Relaxed structures from a DFT study of Se on O's site in ZrO2 (P42/nmc)

They can include metastable forms and reference structures, such as a clean host or a free molecule. Learned potentials proposed many of the starting structures, and made any amorphous part.

A periodic cell (O95SeZr48, charge +6), relaxed in r2SCAN:
144
Lattice="0 -7.2017 10.4544 7.2017 -10.8025 0 7.2017 10.8025 0" pbc="T T T"
O 4.661 -6.253 0.171
O 7.938 -6.259 0.168
O 11.724 -2.796 0.244
O 4.321 -2.58 0.233
O 8.292 -2.578 0.237
O 4.479 0.887 0.192
O 8.129 0.884 0.193
O 4.479 4.459 0.236
O 8.126 4.461 0.237
O 8.083 8.012 0.246
Se 6.296 -9.684 1.123
Zr 11.699 -4.595 1.339
Zr 4.505 -4.383 1.263
Zr 8.1 -4.386 1.258
Zr 4.516 -0.846 1.329
Zr 8.081 -0.848 1.333
Zr 4.579 2.671 1.269
Zr 8.025 2.671 1.263
Zr 8.106 6.209 1.338
Zr 8.429 -7.819 1.372
Zr 0.955 -1.184 1.433
Zr 11.649 -1.186 1.429
Zr 11.374 2.986 1.373
O 6.301 -8.054 1.798
O 6.301 -4.566 2.348
O 6.299 -0.919 2.348
O 2.744 -4.571 2.353
O 9.858 -4.577 2.353
O 2.716 -0.912 2.408
O 9.889 -0.911 2.404
O 6.304 2.681 2.364
O 6.301 6.393 2.392
O 10.08 -8.051 2.457
O 13.503 -1.08 2.507
O 9.722 2.751 2.456
O 8.069 -9.804 2.681
O 11.732 1.003 2.681
O 4.521 -2.727 2.84
O 8.078 -2.731 2.841
O 4.51 0.859 2.843
O 8.092 0.854 2.845
O 4.497 -6.401 2.867
O 8.104 -6.403 2.868
O 0.968 -2.74 2.866
O 11.633 -2.741 2.864
O 4.553 4.578 2.87
O 8.053 4.582 2.871
Zr 6.3 -2.649 3.915
Zr 2.715 0.898 3.907
Zr 6.301 0.921 3.926
Zr 9.889 0.897 3.904
Zr 2.642 -6.262 3.952
Zr 9.959 -6.261 3.951
Zr 6.301 -6.17 3.958
Zr 13.502 -2.763 3.962
Zr 2.758 -2.697 3.961
Zr 9.842 -2.695 3.958
Zr 6.302 4.501 3.961
Zr 6.302 -10.023 4.09
O 6.301 -8.093 4.778
O 9.851 -8.107 4.992
O 2.708 -4.486 5.005
O 9.896 -4.484 5.005
O 6.302 -4.424 4.994
O 2.642 -0.887 4.982
O 6.299 -0.871 4.983
O 9.961 -0.886 4.98
O 6.3 2.692 4.958
O 9.953 2.695 4.992
O 6.302 -11.766 5.077
O 13.503 -4.544 5.084
O 4.562 -9.919 5.403
O 8.041 -9.917 5.402
O 4.443 0.896 5.437
O 8.156 0.896 5.439
O 4.55 -6.26 5.462
O 8.054 -6.261 5.461
O 11.657 -6.306 5.453
O 0.888 -2.726 5.46
O 4.479 -2.658 5.465
O 8.123 -2.657 5.466
O 11.713 -2.726 5.457
O 8.151 4.495 5.455
Zr 8.147 -11.723 6.527
Zr 4.498 -8.086 6.453
Zr 8.101 -8.084 6.453
Zr 11.613 -8.122 6.495
Zr 0.917 -4.49 6.539
Zr 4.511 -4.462 6.527
Zr 8.095 -4.462 6.527
Zr 11.689 -4.492 6.541
Zr 4.515 -0.872 6.535
Zr 8.086 -0.873 6.535
Zr 11.654 -0.924 6.528
Zr 8.19 2.681 6.495
O 6.3 -8.109 7.493
O 6.302 2.711 7.497
O 6.3 -11.715 7.615
O 9.936 -11.674 7.596
O 2.766 -8.124 7.6
O 9.835 -8.125 7.599
O 2.714 -4.485 7.614
O 6.302 -4.491 7.587
O 9.892 -4.484 7.615
O 6.301 -0.858 7.609
O 9.867 -0.871 7.597
O 13.505 -4.519 7.758
O 8.118 -13.463 8.037
O 0.983 -6.359 7.991
O 11.624 -6.357 7.986
O 4.522 -6.301 8.044
O 8.083 -6.301 8.043
O 11.688 -2.658 8.04
O 4.496 -9.926 8.054
O 8.107 -9.931 8.056
O 4.511 -2.684 8.077
O 8.091 -2.685 8.077
O 4.521 0.963 8.09
O 8.082 0.961 8.092
Zr 13.504 -6.468 8.735
Zr 6.302 -13.232 9.046
Zr 6.3 -9.796 9.03
Zr 2.685 -9.864 9.142
Zr 9.918 -9.866 9.141
Zr 2.781 -6.28 9.062
Zr 6.303 -6.296 9.106
Zr 9.825 -6.281 9.061
Zr 2.72 -2.664 9.102
Zr 6.301 -2.708 9.128
Zr 9.884 -2.661 9.102
Zr 6.3 0.835 9.162
O 9.86 -11.718 10.184
O 6.305 -11.495 10.206
O 6.305 -8.089 10.181
O 13.499 -8.032 10.244
O 2.376 -7.944 10.232
O 10.242 -7.943 10.226
O 6.303 -4.523 10.197
O 6.305 -0.953 10.212
O 9.937 -0.911 10.185
O 2.658 -4.504 10.258
O 9.945 -4.503 10.256
O 7.575 -16.497 10.444
O 12.231 -5.683 10.437

A periodic cell (O95SeZr48, charge +5, atomic moments summing to 0.8 μB), relaxed in r2SCAN:
144
Lattice="0 -7.2017 10.4544 7.2017 -10.8025 0 7.2017 10.8025 0" pbc="T T T"
O 4.748 -6.287 0.237
O 7.903 -6.252 0.239
O 4.482 0.924 0.229
O 8.134 0.924 0.241
O 11.735 -2.745 0.278
O 8.281 -2.551 0.284
O 4.319 -2.547 0.289
O 4.472 4.493 0.255
O 8.121 4.503 0.256
O 8.117 8.029 0.279
Se 6.362 -10.041 0.976
Zr 4.518 -4.384 1.287
Zr 8.096 -4.369 1.293
Zr 4.538 -0.802 1.349
Zr 4.554 2.712 1.315
Zr 8.062 2.721 1.316
Zr 8.314 -7.855 1.41
Zr 11.696 -4.554 1.355
Zr 8.058 -0.805 1.355
Zr 11.501 2.91 1.395
Zr 8.115 6.24 1.371
Zr 1.035 -1.162 1.507
Zr 11.585 -1.135 1.515
O 6.31 -8.357 1.996
O 2.766 -4.607 2.369
O 6.309 -4.588 2.368
O 9.845 -4.6 2.37
O 13.511 -1.182 2.43
O 6.297 -0.9 2.398
O 6.306 2.709 2.372
O 6.307 6.388 2.403
O 10.021 -8.04 2.458
O 2.799 -0.958 2.475
O 9.815 -0.945 2.467
O 9.799 2.738 2.458
O 8.161 -9.916 2.847
O 11.664 0.868 2.828
O 4.543 -6.445 2.91
O 8.067 -6.439 2.919
O 1.002 -2.759 2.918
O 4.548 -2.781 2.893
O 8.061 -2.758 2.889
O 11.606 -2.743 2.905
O 4.511 0.91 2.871
O 8.092 0.899 2.879
O 4.542 4.569 2.86
O 8.076 4.554 2.869
Zr 9.953 -6.253 3.945
Zr 6.309 -9.901 4.035
Zr 2.671 -6.257 3.953
Zr 6.301 -6.14 4.004
Zr 2.79 -2.666 4.003
Zr 9.823 -2.66 4
Zr 13.506 -2.707 3.986
Zr 6.303 -2.623 3.964
Zr 2.723 0.923 3.958
Zr 9.89 0.926 3.955
Zr 6.303 0.951 3.958
Zr 6.303 4.534 3.955
O 6.294 -8.055 4.859
O 6.309 -11.68 5.016
O 9.874 -8.075 5.026
O 2.702 -4.468 5.026
O 9.902 -4.464 5.026
O 6.302 -4.398 5.039
O 2.654 -0.864 5.035
O 6.308 -0.852 5.022
O 9.944 -0.861 5.036
O 6.287 2.73 4.955
O 9.943 2.727 5.029
O 13.505 -4.509 5.065
O 11.668 -6.266 5.422
O 8.139 4.532 5.44
O 4.554 -9.863 5.48
O 8.053 -9.857 5.487
O 4.539 -6.23 5.502
O 8.067 -6.232 5.509
O 0.873 -2.671 5.496
O 11.731 -2.664 5.485
O 4.481 -2.632 5.513
O 8.127 -2.633 5.512
O 4.475 0.919 5.478
O 8.127 0.934 5.485
Zr 4.512 -8.056 6.508
Zr 8.121 -8.052 6.519
Zr 11.624 -8.078 6.496
Zr 0.943 -4.454 6.518
Zr 11.666 -4.453 6.502
Zr 8.197 2.732 6.52
Zr 8.15 -11.664 6.551
Zr 4.516 -4.441 6.572
Zr 8.105 -4.441 6.571
Zr 11.668 -0.862 6.555
Zr 4.515 -0.84 6.582
Zr 8.094 -0.835 6.572
O 6.3 2.791 7.475
O 6.31 -11.679 7.619
O 9.939 -11.618 7.637
O 2.768 -8.101 7.644
O 9.856 -8.12 7.639
O 6.314 -8.033 7.564
O 6.313 -4.466 7.629
O 2.716 -4.427 7.635
O 9.903 -4.408 7.636
O 9.873 -0.793 7.634
O 13.495 -4.443 7.697
O 6.308 -0.811 7.653
O 11.59 -6.301 7.91
O 1 -6.301 7.95
O 8.125 -13.422 8.091
O 4.516 -9.878 8.114
O 8.104 -9.885 8.117
O 4.513 -6.243 8.094
O 8.126 -6.244 8.106
O 4.517 -2.648 8.114
O 8.099 -2.638 8.113
O 11.688 -2.594 8.084
O 4.537 0.999 8.124
O 8.077 1.015 8.132
Zr 13.483 -6.329 8.65
Zr 6.305 -13.206 9.068
Zr 6.311 -9.756 9.084
Zr 2.753 -6.231 9.095
Zr 6.317 -6.25 9.142
Zr 9.886 -6.225 9.122
Zr 9.891 -2.651 9.137
Zr 2.723 -2.649 9.147
Zr 2.688 -9.843 9.178
Zr 9.928 -9.829 9.177
Zr 6.31 -2.682 9.172
Zr 6.303 0.849 9.184
O 13.547 -7.939 10.146
O 9.854 -11.688 10.217
O 6.3 -11.469 10.228
O 6.308 -8.049 10.237
O 6.308 -4.484 10.229
O 6.294 -0.917 10.243
O 10.003 -0.904 10.21
O 7.489 -16.358 10.314
O 2.375 -7.883 10.288
O 10.228 -7.905 10.276
O 12.187 -5.67 10.331
O 2.631 -4.483 10.287
O 9.946 -4.46 10.289

A periodic cell (O39SeZr20, charge +2), relaxed in r2SCAN:
60
Lattice="3.6008 7.2017 -5.2272 3.6008 7.2017 5.2272 7.2017 -3.6008 -5.2272" pbc="T T T"
O 9.783 2.563 -8.048
O 8.123 4.556 -7.709
Zr 6.347 4.459 -6.607
Zr 9.898 4.479 -6.538
O 6.271 2.677 -5.558
O 6.448 6.209 -5.576
O 9.901 6.286 -5.554
O 9.948 2.659 -5.51
O 13.402 9.819 -5.473
O 8.149 4.464 -5.085
O 8.123 8.085 -5.075
O 8.074 1 -5.047
O 4.47 4.352 -5.044
O 11.611 8.09 -5.009
Zr 8.003 6.256 -3.985
Zr 11.63 6.339 -4
Zr 8.092 9.869 -3.991
Zr 11.655 9.886 -3.994
Zr 4.445 2.545 -3.938
Zr 8.103 2.809 -3.939
Zr 8.196 -0.482 -3.754
Zr 4.35 5.84 -3.757
O 9.862 6.059 -2.951
O 6.368 -0.79 -2.916
O 2.59 2.422 -2.907
O 6.274 2.675 -2.942
O 9.954 2.942 -2.915
O 6.178 6.147 -2.915
O 9.876 9.879 -2.914
O 6.36 9.988 -2.814
O 4.614 0.879 -2.49
O 7.93 4.475 -2.49
O 8.021 8 -2.482
O 8.195 1.075 -2.356
O 4.355 4.284 -2.354
O 11.604 7.955 -2.406
O 4.471 8.075 -2.378
O 8.138 11.801 -2.407
Zr 2.951 0.86 -1.356
Zr 9.595 4.489 -1.356
Zr 9.791 8.097 -1.379
Zr 6.353 0.895 -1.33
Zr 2.532 4.475 -1.29
Zr 6.192 4.46 -1.328
Zr 6.249 8.074 -1.311
Zr 6.412 11.679 -1.284
O 6.274 2.676 -0.289
O 6.247 6.268 -0.325
O 9.694 6.344 -0.348
O 6.203 9.894 -0.276
O 2.747 2.737 -0.241
O 7.995 8.091 0.145
O 4.539 4.461 0.221
O 8.023 4.47 0.153
O 4.473 8.079 0.325
Se 0.869 0.876 0.463
Zr 4.514 6.216 1.226
Zr 8.139 6.298 1.245
O 6.279 6.499 2.276
O 4.472 8.084 3.825

A periodic cell (O95SeZr48, charge +2), relaxed in r2SCAN:
144
Lattice="0 -7.2017 10.4544 7.2017 -10.8025 0 7.2017 10.8025 0" pbc="T T T"
O 8.097 -2.639 0.243
O 4.5 0.905 0.244
O 11.7 0.883 0.245
O 8.115 7.939 0.234
O 4.467 -6.273 0.278
O 8.083 -6.164 0.254
O 4.531 -2.728 0.264
O 11.661 -2.728 0.263
O 8.1 0.905 0.255
O 8.104 4.436 0.28
O 4.538 4.528 0.274
Se 0.898 0.907 0.515
Zr 4.494 -4.5 1.316
Zr 11.707 -4.502 1.322
Zr 8.099 -4.347 1.325
Zr 4.467 -0.934 1.291
Zr 8.094 -0.871 1.333
Zr 11.713 -0.942 1.291
Zr 4.498 2.737 1.295
Zr 11.723 2.73 1.296
Zr 8.106 2.666 1.36
Zr 8.102 6.144 1.354
Zr 8.128 -7.637 1.548
Zr 0.872 -1.369 1.504
O 6.286 -0.879 2.341
O 9.912 -0.877 2.346
O 6.305 -7.96 2.4
O 9.926 -7.968 2.423
O 2.698 -4.515 2.361
O 6.301 -4.486 2.361
O 9.898 -4.481 2.358
O 2.679 -1.029 2.384
O 13.492 -1.018 2.409
O 6.289 2.674 2.357
O 9.913 2.676 2.352
O 6.303 6.279 2.355
O 4.44 0.885 2.847
O 11.76 0.911 2.848
O 8.101 -9.872 2.869
O 4.472 -6.287 2.893
O 4.512 -2.707 2.881
O 8.098 -2.668 2.861
O 11.681 -2.72 2.884
O 8.1 0.892 2.868
O 4.533 4.531 2.894
O 8.102 4.472 2.94
O 8.109 -6.164 2.998
O 0.889 -2.829 2.971
Zr 6.308 -9.879 3.938
Zr 6.292 -2.7 3.92
Zr 9.899 -2.698 3.92
Zr 2.691 0.927 3.941
Zr 6.268 0.878 3.887
Zr 9.933 0.884 3.887
Zr 2.714 -6.304 3.967
Zr 6.234 -6.274 3.979
Zr 9.979 -6.27 3.99
Zr 2.753 -2.689 3.972
Zr 13.435 -2.69 3.984
Zr 6.292 4.498 3.969
O 6.298 -11.666 4.984
O 6.283 -8.088 4.986
O 9.917 -8.086 4.995
O 2.67 -4.496 4.988
O 6.25 -4.473 4.996
O 9.953 -4.469 4.996
O 13.528 -4.498 4.985
O 2.703 -0.865 4.973
O 6.261 -0.915 4.954
O 9.943 -0.912 4.955
O 6.329 2.669 4.961
O 9.869 2.673 4.957
O 4.483 -9.886 5.471
O 8.101 -9.877 5.479
O 4.476 -6.3 5.476
O 8.102 -6.279 5.532
O 11.727 -6.301 5.479
O 4.443 -2.696 5.491
O 8.101 -2.702 5.47
O 11.758 -2.694 5.498
O 0.894 -2.641 5.508
O 8.102 0.832 5.452
O 4.513 0.913 5.472
O 8.097 4.496 5.674
Zr 4.495 -8.103 6.539
Zr 8.101 -8.089 6.541
Zr 11.705 -8.107 6.54
Zr 8.101 -4.478 6.545
Zr 0.897 -4.409 6.503
Zr 4.496 -0.882 6.511
Zr 8.102 -0.939 6.546
Zr 11.7 -0.876 6.516
Zr 8.102 2.595 6.473
Zr 8.094 -11.644 6.563
Zr 4.496 -4.496 6.551
Zr 11.705 -4.495 6.556
O 6.277 -11.685 7.587
O 9.918 -11.682 7.579
O 6.313 -8.167 7.576
O 9.884 -8.171 7.58
O 2.657 -7.883 7.556
O 2.657 -4.695 7.586
O 13.542 -4.714 7.576
O 6.322 -4.435 7.581
O 9.879 -4.442 7.584
O 6.286 -0.917 7.564
O 9.915 -0.918 7.568
O 6.342 2.898 7.569
O 4.659 -6.292 8.034
O 11.542 -6.304 8.035
O 8.094 -13.544 8.104
O 8.097 -9.95 8.115
O 4.454 -9.851 8.074
O 8.099 -6.309 8.097
O 4.459 -2.757 8.09
O 11.738 -2.763 8.091
O 8.101 -2.654 8.127
O 4.544 0.949 8.079
O 8.106 0.938 8.073
Zr 6.278 -9.883 9.13
Zr 9.917 -9.888 9.131
O 0.898 -6.296 9.093
Zr 6.278 -2.721 9.136
Zr 9.922 -2.728 9.138
Zr 6.302 0.851 9.149
Zr 6.291 -13.461 9.172
Zr 2.703 -9.957 9.16
Zr 2.984 -6.299 9.157
Zr 6.366 -6.3 9.183
Zr 9.833 -6.303 9.183
Zr 13.216 -6.307 9.158
Zr 2.7 -2.663 9.162
O 6.152 -15.239 10.169
O 6.29 -11.676 10.193
O 9.901 -11.685 10.187
O 2.825 -8.177 10.161
O 13.414 -8.193 10.193
O 6.281 -8.09 10.194
O 9.914 -8.095 10.196
O 6.277 -4.51 10.199
O 9.927 -4.516 10.201
O 2.804 -4.421 10.199
O 6.286 -0.921 10.178
O 9.922 -0.93 10.184

A periodic cell (O39SeZr20, charge +2), relaxed in r2SCAN:
60
Lattice="3.6008 7.2017 -5.2272 3.6008 7.2017 5.2272 7.2017 -3.6008 -5.2272" pbc="T T T"
O 9.781 2.546 -7.886
O 8.159 4.53 -7.692
Zr 6.399 4.484 -6.576
Zr 9.945 4.535 -6.472
O 6.564 6.265 -5.654
O 6.302 2.703 -5.472
O 10.054 6.39 -5.538
O 9.926 2.7 -5.407
O 13.84 10.207 -5.277
O 8.198 4.501 -5.05
O 8.133 8.149 -5.108
O 8.114 0.925 -4.9
O 4.486 4.478 -4.898
O 11.976 8.258 -4.884
Zr 8 6.346 -4.032
Zr 11.761 6.333 -3.954
Zr 4.509 2.629 -3.936
Zr 8.092 2.775 -3.94
Zr 8.127 9.804 -3.899
Zr 11.682 10.002 -3.902
Zr 8.226 -0.613 -3.571
Zr 4.382 6.021 -3.577
O 9.845 6.231 -3.029
O 6.331 -0.875 -2.899
O 6.301 2.701 -2.85
O 6.276 6.278 -2.894
O 2.754 2.669 -2.784
O 9.849 2.732 -2.788
O 9.905 9.902 -2.842
O 6.426 10.056 -2.653
O 4.616 0.885 -2.521
O 7.987 4.518 -2.522
O 8.05 8.076 -2.463
O 11.618 7.897 -2.276
O 4.503 8.103 -2.327
O 8.187 11.907 -2.276
O 8.148 0.969 -2.218
O 4.458 4.437 -2.219
Zr 9.807 4.638 -1.651
Zr 2.798 0.761 -1.649
Zr 6.27 0.96 -1.311
Zr 6.334 4.447 -1.312
Zr 9.809 8.124 -1.345
Zr 2.571 4.451 -1.192
Zr 6.262 8.074 -1.243
Zr 6.434 11.761 -1.191
O 9.631 6.339 -0.436
O 6.148 6.215 -0.306
O 6.299 2.703 -0.187
O 6.277 9.909 -0.178
O 2.358 2.393 -0.045
Se 0.899 0.908 0.122
O 8.068 4.455 0.118
O 4.5 8.103 0.198
O 8.004 8.105 0.18
O 4.215 4.344 0.345
Zr 8.206 6.257 1.197
Zr 4.445 6.27 1.273
O 6.361 6.365 2.205
O 4.503 8.1 2.645

A periodic cell (O39SeZr20, charge +2), relaxed in r2SCAN:
60
Lattice="3.6008 7.2017 -5.2272 3.6008 7.2017 5.2272 7.2017 -3.6008 -5.2272" pbc="T T T"
Se 10.966 4.383 -9.145
O 9.921 2.115 -8.257
O 8.221 4.48 -7.683
Zr 6.348 4.5 -6.659
Zr 9.866 4.635 -6.385
O 9.868 2.764 -5.659
O 6.466 2.699 -5.625
O 13.763 9.979 -5.565
O 9.92 6.435 -5.464
O 6.129 6.296 -5.443
O 4.55 4.177 -5.157
O 8.177 1.018 -5.094
O 8.082 4.65 -5.077
O 11.768 8.173 -5.064
O 8.026 8.133 -5.022
Zr 8.064 2.834 -4.056
Zr 11.693 6.37 -3.952
Zr 8.141 9.924 -3.985
Zr 4.451 2.502 -3.868
Zr 4.632 5.71 -3.921
Zr 8.029 6.403 -3.927
Zr 11.752 9.888 -3.943
Zr 8.279 -0.499 -3.843
O 6.324 2.523 -3.007
O 9.866 2.883 -3.024
O 9.92 9.995 -2.954
O 6.337 -0.588 -2.906
O 9.826 6.187 -2.947
O 2.672 2.653 -2.838
O 6.229 6.384 -2.789
O 6.429 10.015 -2.802
O 7.93 4.499 -2.497
O 4.485 0.924 -2.379
O 8.237 1.022 -2.396
O 4.604 4.274 -2.393
O 11.593 7.991 -2.433
O 8.114 8.112 -2.417
O 8.13 11.865 -2.417
O 4.472 8.435 -2.22
Zr 9.756 4.503 -1.546
Zr 6.372 0.971 -1.399
Zr 2.75 0.874 -1.344
Zr 2.648 4.476 -1.349
Zr 6.375 8.089 -1.273
Zr 9.902 8.079 -1.332
Zr 6.397 11.668 -1.282
Zr 6.294 4.536 -1.229
O 6.255 2.722 -0.289
O 9.914 6.287 -0.347
O 2.5 2.608 -0.198
O 6.252 6.307 -0.213
O 6.212 9.861 -0.224
O 8.106 4.459 0.125
O 4.385 4.508 0.202
O 8.092 8.046 0.171
O 4.42 8.124 0.328
Zr 8.217 6.235 1.268
Zr 4.535 6.319 1.33
O 6.403 6.299 2.343
O 4.504 8.056 3.037

A periodic cell (O39SeZr20, charge -2), relaxed in r2SCAN:
60
Lattice="3.6008 7.2017 -5.2272 3.6008 7.2017 5.2272 7.2017 -3.6008 -5.2272" pbc="T T T"
O 9.691 2.464 -8.046
O 9.728 6.157 -7.912
O 8.053 4.309 -7.536
Zr 6.324 4.5 -6.529
Zr 9.82 4.527 -6.417
O 6.69 6.285 -5.729
O 6.366 2.715 -5.455
O 10.057 2.712 -5.473
O 9.948 6.311 -5.416
O 13.423 9.937 -5.422
O 4.49 4.47 -4.999
O 8.44 0.953 -4.922
O 8.183 4.45 -4.901
O 8.281 8.114 -4.933
O 11.529 8.2 -4.809
Zr 7.993 9.934 -3.981
Zr 4.715 2.641 -3.881
Zr 8.021 6.302 -3.945
Zr 11.664 6.371 -3.89
Zr 11.575 10.064 -3.942
Zr 8.036 2.666 -3.843
Zr 7.762 -0.469 -3.71
Zr 4.271 6.051 -3.709
O 2.75 2.6 -3.065
O 6.233 6.1 -3.001
O 6.212 10.05 -2.927
O 9.91 2.721 -2.829
O 9.801 6.317 -2.839
O 9.817 9.806 -2.848
O 6.334 2.939 -2.733
O 4.629 0.995 -2.429
O 7.932 8.085 -2.436
O 4.453 4.491 -2.307
O 8.117 4.542 -2.3
O 8.146 11.768 -2.345
O 8.064 1.023 -2.203
O 4.361 7.841 -2.216
O 11.625 7.822 -2.175
Zr 2.777 0.929 -1.585
Zr 9.881 4.56 -1.352
Zr 9.737 8.131 -1.393
Zr 2.636 4.511 -1.263
Zr 6.29 4.611 -1.283
Zr 6.146 8.256 -1.34
Zr 6.374 11.796 -1.319
Zr 6.281 0.968 -1.11
O 3.19 2.717 -0.525
O 6.298 6.436 -0.366
O 6.001 10.046 -0.388
O 6.324 2.806 -0.209
O 9.849 6.398 -0.23
O 7.913 8.278 0.072
O 4.64 4.579 0.323
O 8.075 4.633 0.285
O 4.497 8.165 0.287
Se 1.213 0.994 0.365
Zr 8.159 6.545 1.192
Zr 4.478 6.376 1.266
O 6.348 6.427 2.223
O 4.46 8.153 2.798

A periodic cell (O39SeZr20, charge -3, atomic moments summing to 0.8 μB), relaxed in r2SCAN:
60
Lattice="3.6008 7.2017 -5.2272 3.6008 7.2017 5.2272 7.2017 -3.6008 -5.2272" pbc="T T T"
O 9.899 2.545 -8.209
O 8.142 4.57 -7.676
Zr 9.977 4.524 -6.617
Zr 6.366 4.562 -6.563
O 10.222 2.724 -5.692
O 9.92 6.233 -5.458
O 6.195 2.781 -5.444
O 6.477 6.272 -5.425
O 8.261 4.328 -5.154
O 8.126 1.116 -5.05
O 4.319 4.701 -5.076
O 11.523 8.132 -4.873
O 8.276 8.105 -4.726
Zr 8.105 6.103 -4.075
Zr 11.808 10.034 -4.087
Zr 4.465 2.93 -4.026
Zr 8.162 -0.525 -3.868
Zr 11.677 6.339 -3.909
Zr 7.813 2.786 -3.812
Zr 8.194 9.926 -3.847
Zr 4.89 5.985 -3.476
O 9.829 2.443 -3.149
O 6.397 -0.963 -2.88
O 2.7 2.478 -2.908
O 10.081 9.936 -2.87
O 6.281 10.065 -2.896
O 6.105 2.359 -2.82
O 9.773 6.41 -2.826
O 6.754 6.586 -2.613
O 8.108 4.37 -2.489
O 8.186 11.684 -2.369
O 8.023 0.912 -2.305
O 4.41 4.224 -2.323
O 11.744 7.894 -2.319
O 4.62 7.912 -2.174
O 4.48 0.527 -2.064
O 8.139 8.641 -2.067
Zr 2.594 0.925 -1.443
Zr 9.73 4.776 -1.356
Zr 9.965 8.236 -1.376
Zr 6.347 11.813 -1.405
Zr 2.693 4.534 -1.281
Zr 6.286 4.633 -1.333
Zr 6.258 0.957 -1.149
Zr 6.349 8.156 -1.13
O 9.411 2.774 -0.624
O 2.677 2.712 -0.279
O 6.305 2.792 -0.241
O 9.781 6.551 -0.238
O 6.202 10.064 -0.239
O 6.249 6.343 -0.128
O 8.099 4.684 0.181
O 4.506 4.481 0.261
O 4.562 8.169 0.31
Se 0.713 0.745 0.389
O 7.907 8.194 0.493
Zr 4.444 6.311 1.234
Zr 8.102 6.401 1.414
O 6.216 6.326 2.421
O 4.316 8.103 2.792

A periodic cell (O95SeZr48, charge -3, atomic moments summing to 0.8 μB), relaxed in r2SCAN:
144
Lattice="0 -7.2017 10.4544 7.2017 -10.8025 0 7.2017 10.8025 0" pbc="T T T"
O 8.115 4.567 0.203
O 7.9 8.094 0.218
O 4.496 -6.276 0.294
O 8.099 -6.271 0.276
O 4.716 -2.727 0.258
O 8.096 -2.676 0.301
O 4.568 0.932 0.265
O 8.113 0.946 0.278
O 11.581 0.972 0.259
O 4.399 4.441 0.259
O 11.527 -2.731 0.361
Se 0.767 0.541 0.356
Zr 4.56 -0.926 1.241
Zr 11.758 -0.854 1.233
Zr 4.543 -4.462 1.313
Zr 11.696 -4.546 1.311
Zr 8.116 -4.447 1.304
Zr 8.154 -0.853 1.316
Zr 4.53 2.68 1.348
Zr 11.773 2.731 1.313
Zr 8.172 2.792 1.27
Zr 8.155 -7.933 1.376
Zr 8.229 6.343 1.363
Zr 1.058 -1.433 1.86
O 6.299 5.936 2.158
O 9.966 -0.99 2.334
O 6.327 -0.898 2.334
O 9.958 2.579 2.289
O 6.376 2.692 2.282
O 6.358 -8.167 2.362
O 9.895 -8.15 2.379
O 2.818 -4.735 2.406
O 6.332 -4.598 2.351
O 9.862 -4.635 2.35
O 13.446 -1.168 2.414
O 2.939 -0.739 2.471
O 4.562 -2.781 2.831
O 4.559 -6.453 2.934
O 8.108 -6.383 2.933
O 8.114 -2.739 2.877
O 8.164 0.828 2.877
O 11.778 0.827 2.87
O 4.582 1.052 2.918
O 4.486 4.379 2.906
O 8.193 4.379 2.86
O 11.701 -3.004 2.97
O 8.117 -10.079 3.113
O 7.94 7.511 3.089
Zr 2.674 -2.669 3.815
Zr 6.361 4.528 3.824
Zr 6.315 -6.29 3.946
Zr 9.934 -6.321 3.946
Zr 6.304 -2.668 3.913
Zr 9.918 -2.698 3.909
Zr 6.372 0.933 3.89
Zr 9.97 0.924 3.897
Zr 6.335 -9.879 3.976
Zr 2.746 -6.23 3.962
Zr 2.776 0.852 3.958
Zr 13.434 -2.646 4.05
O 13.396 -4.554 4.938
O 6.334 -4.489 4.945
O 6.373 -0.869 4.919
O 9.92 -0.896 4.936
O 6.349 2.721 4.899
O 9.915 2.719 4.926
O 6.292 -8.09 4.998
O 9.88 -8.128 5.001
O 2.724 -4.461 5.035
O 9.902 -4.502 4.959
O 6.231 -11.644 5.052
O 2.709 -0.901 5.087
O 8.12 4.554 5.424
O 4.452 -9.862 5.507
O 4.518 -6.263 5.51
O 8.108 -6.295 5.529
O 11.625 -6.329 5.488
O 4.615 -2.66 5.484
O 8.119 -2.684 5.481
O 11.693 -2.667 5.537
O 4.528 0.901 5.492
O 8.14 0.933 5.48
O 8.059 -9.889 5.619
O 0.789 -2.666 5.556
Zr 4.518 -8.07 6.536
Zr 11.645 -8.109 6.513
Zr 0.924 -4.481 6.527
Zr 8.099 -4.479 6.522
Zr 11.664 -4.524 6.485
Zr 4.511 -4.436 6.514
Zr 8.088 -0.881 6.486
Zr 8.094 2.75 6.459
Zr 8.118 -11.692 6.583
Zr 8.113 -8.091 6.581
Zr 4.458 -0.888 6.555
Zr 11.706 -0.857 6.567
O 2.692 -8.007 7.526
O 13.46 -4.477 7.522
O 6.311 -0.832 7.518
O 6.283 2.82 7.456
O 6.304 -11.657 7.614
O 9.895 -11.714 7.635
O 6.306 -8.111 7.588
O 9.899 -8.086 7.609
O 2.735 -4.487 7.591
O 6.314 -4.442 7.552
O 9.872 -4.379 7.556
O 9.87 -0.838 7.566
O 0.895 -6.203 8.004
O 11.587 -6.216 8.039
O 8.096 -13.533 8.135
O 4.485 -9.881 8.099
O 4.561 -6.282 8.09
O 8.098 -6.256 8.114
O 4.496 -2.672 8.088
O 8.08 -2.612 8.083
O 11.687 -2.605 8.133
O 4.466 0.894 8.082
O 8.087 1.017 8.081
O 8.129 -9.887 8.177
Zr 13.41 -6.266 8.973
Zr 6.281 -13.488 9.145
Zr 2.67 -9.879 9.113
Zr 2.735 -6.308 9.062
Zr 6.3 -2.67 9.132
Zr 9.871 -2.643 9.132
Zr 6.29 0.898 9.124
Zr 6.305 -9.9 9.158
Zr 9.926 -9.9 9.202
Zr 6.316 -6.268 9.174
Zr 9.87 -6.265 9.186
Zr 2.708 -2.717 9.178
O 12.962 -8.122 9.912
O 6.234 -15.273 10.131
O 3.021 -8.171 10.097
O 9.854 -4.429 10.142
O 6.069 -0.894 10.085
O 6.359 -11.715 10.187
O 9.843 -11.718 10.192
O 6.366 -8.063 10.171
O 9.838 -8.064 10.19
O 2.63 -4.53 10.181
O 6.325 -4.451 10.159
O 9.945 -0.822 10.211
